Relaxed structures: GeSi2N4

The amount of Sb in GeSi2N4 was varied, by putting it in place of one Si atom (site 3 of 4) in cells of 42, 28 and 14 atoms. In each cell the atoms and the lattice relaxed.

Sb substituting for Si (site 3 of 4) in GeSi2N4 (Pm), 8.33% Sb, relaxed in PBE (Quantum ESPRESSO):
42
Lattice="-3.9503 0 6.7895 7.9019 0 0.0004 0 9.1132 0" pbc="T T T"
N 5.329 3.063 0.231
N 5.329 6.05 0.231
N 5.304 0 0.322
Si 5.312 1.546 1.173
Si 5.328 4.557 1.202
Si 5.312 7.567 1.173
Si 2.318 1.532 1.619
Si 2.335 4.557 1.622
Si 2.318 7.581 1.619
N 1.518 0 2.107
N -1.112 1.555 2.097
N 1.525 3.046 2.05
N -1.096 4.557 2.146
N 1.525 6.067 2.05
N -1.112 7.558 2.097
N 3.942 1.549 2.258
N 3.951 4.557 2.295
N 3.942 7.564 2.258
Ge -0.306 0 2.634
Ge -0.213 3.046 2.729
Ge -0.213 6.068 2.729
Si 4.196 1.6 3.986
Si 4.198 4.557 4.034
Si 4.196 7.513 3.986
N 5.082 3.067 4.423
N 5.082 6.046 4.423
N -0.207 0 4.463
N 4.821 0 4.488
N 0.113 3.038 4.567
N 0.113 6.075 4.567
N 2.696 1.841 4.794
N 2.613 4.557 4.849
N 2.696 7.272 4.794
Sb 1.737 0 5.077
Si 1.714 3.132 5.279
Si 1.714 5.981 5.279
Ge -1.608 0 5.638
Ge -1.404 3.042 5.64
Ge -1.404 6.071 5.64
N -1.556 1.517 6.672
N -1.486 4.557 6.677
N -1.556 7.597 6.672

Sb substituting for Si (site 3 of 4) in GeSi2N4 (Pm), 12.5% Sb, spin-polarized, relaxed in PBE (Quantum ESPRESSO):
28
Lattice="0 -6.1058 0 7.9757 0 -0.005 -3.9916 3.0529 6.7908" pbc="T T T"
N 5.361 0 0.249
N 5.289 -3.053 0.303
Si 5.343 -4.573 1.184
Si 5.343 -1.533 1.184
Si 2.342 -4.58 1.626
Si 2.342 -1.526 1.626
N 1.536 -3.053 2.038
N -1.119 -4.554 2.072
N -1.119 -1.552 2.072
N 1.527 0 2.125
N 3.969 -4.59 2.276
N 3.969 -1.516 2.276
Ge -0.311 0 2.627
Ge -0.222 -3.053 2.713
Si 4.266 -1.582 4
Si 4.266 1.582 4
N 5.214 -3.053 4.353
N -0.242 0 4.458
N 4.913 0 4.483
N 0.164 -3.053 4.564
N 2.79 -1.769 4.881
N 2.79 1.769 4.881
Sb 1.721 0 5.062
Si 1.768 -3.053 5.308
Ge -1.379 -3.053 5.624
Ge -1.616 0 5.661
N -1.564 -1.543 6.677
N -1.564 1.543 6.677

Sb substituting for Si (site 3 of 4) in GeSi2N4 (Pm), 25% Sb, relaxed in PBE (Quantum ESPRESSO):
14
Lattice="0 3.0566 0 -4.2426 0 7.3254 7.8387 0 -0.373" pbc="T T T"
N 5.076 0 0.299
Si 5.144 1.528 1.164
Si 2.118 1.528 1.487
N 1.284 0 1.917
N 3.74 1.528 2.17
N -1.231 1.528 2.481
Ge -0.312 0 2.968
Si 4.05 1.528 3.867
N 4.799 0 4.382
N 2.39 1.528 4.403
N -0.134 0 4.856
Sb 1.753 0 5.615
Ge -1.629 0 6.008
N -1.876 1.528 7.05
